Computed properties of Ti2NbCu3 (Amm2)

This crystal was modelled from Ti2NbCo3 (Amm2; itself made from Ti by substitution) by replacing Co by Cu.

Structure relaxed by PBEsol in the program VASP. Also run on that structure: r2SCAN (VASP). Relaxed separately: the machine-learned potential PET-OMat-S.

Computing times, on virtual CPUs of a shared Intel Xeon server
Method | k-points | One run
PBEsol (VASP) | 13×9×13 | 2.1 min on 6 CPUs
r2SCAN (VASP) | 13×9×13 | 7.7 min on 6 CPUs
PET-OMat-S | n/a | under 1 s on 1 CPU
One run is the wall time to compute the 6-atom cell from scratch, at fixed geometry with those k-points, plus any analysis of its bands, orbitals and charges, which differs between methods.

A machine-learned potential finds that this structure, once disturbed, distorts and gains at least 24 meV per atom. The density of states is a broadened average over interpolated bands, and can be 20% or more from the value at the Fermi level itself.

Property | PBEsol | PET-OMat-S | r2SCAN
Formation energy (eV/atom) | 0.085 | 0.082 | n/a
Volume per atom (Å³) | 14.19 | 14.85 | n/a
Density of states at E_F (states/eV per atom) | 0.78 | n/a | 0.70

It has no band gap in PBEsol, and the states at the Fermi level are mainly Ti d and Nb d.

At 0 K, PET-OMat-S finds a vibration that is very soft or unstable. In PBEsol it is unstable against its elements.

data_Ti2NbCu3
_symmetry_space_group_name_H-M 'Amm2'
_symmetry_Int_Tables_number 38
_cell_length_a 4.438
_cell_length_b 2.705
_cell_length_c 14.185
_cell_angle_alpha 90
_cell_angle_beta 90
_cell_angle_gamma 90
loop_
_atom_site_label
_atom_site_fract_x
_atom_site_fract_y
_atom_site_fract_z
Ti1 0 0 0.8799
Ti2 0.5 0 0.444
Cu1 0 0 0.2233
Cu2 0.5 0 0.7721
Cu3 0.5 0 0.1217
Nb1 0 0 0.5589